Relaxed structures: CuS2

In CuS2, one S atom in 16 was replaced by P, Cl or Se. All runs used one cell of 24 atoms, in which the atoms and the lattice relaxed.

P substituting for S in CuS2 (Pa-3), 1 in 16, relaxed in PBEsol (GPAW):
{"group": "R3", "cell": {"a": 8.08, "c": 19.837}, "sites": [["Cu", "3a", 0, 0, 0.0002], ["Cu", "3a", 0, 0, 0.5001], ["Cu", "9b", 0.0003, 0.5016, 0.4992], ["Cu", "9b", 0.0023, 0.5005, 0.9994], ["P", "3a", 0, 0, 0.3036], ["S", "3a", 0, 0, 0.1999], ["S", "3a", 0, 0, 0.6979], ["S", "3a", 0, 0, 0.8011], ["S", "9b", 0.0298, 0.7646, 0.0661], ["S", "9b", 0.03, 0.7647, 0.5666], ["S", "9b", 0.0974, 0.401, 0.1008], ["S", "9b", 0.098, 0.4032, 0.6002]]}

Cl substituting for S in CuS2 (Pa-3), 1 in 16, relaxed in PBEsol (GPAW):
{"group": "R3", "cell": {"a": 8.141, "c": 19.751}, "sites": [["Cl", "3a", 0, 0, 0.7031], ["Cu", "3a", 0, 0, 0.001], ["Cu", "3a", 0, 0, 0.4999], ["Cu", "9b", 0.0198, 0.5083, 0.9976], ["Cu", "9b", 0.1661, 0.3342, 0.8328], ["S", "3a", 0, 0, 0.194], ["S", "3a", 0, 0, 0.2968], ["S", "3a", 0, 0, 0.8112], ["S", "9b", 0.028, 0.2607, 0.568], ["S", "9b", 0.0319, 0.2682, 0.0651], ["S", "9b", 0.0984, 0.6979, 0.6013], ["S", "9b", 0.0984, 0.6949, 0.0998]]}

Se substituting for S in CuS2 (Pa-3), 1 in 16, relaxed in PBEsol (GPAW):
{"group": "R3", "cell": {"a": 8.12, "c": 19.903}, "sites": [["Cu", "3a", 0, 0, 0.4997], ["Cu", "3a", 0, 0, 0.9997], ["Cu", "9b", 0.1667, 0.8333, 0.8331], ["Cu", "9b", 0.1712, 0.3433, 0.3339], ["S", "3a", 0, 0, 0.1946], ["S", "3a", 0, 0, 0.6996], ["S", "3a", 0, 0, 0.8022], ["S", "9b", 0.0295, 0.7655, 0.0662], ["S", "9b", 0.0299, 0.7654, 0.5658], ["S", "9b", 0.0985, 0.4012, 0.1005], ["S", "9b", 0.0989, 0.4017, 0.6003], ["Se", "3a", 0, 0, 0.3044]]}
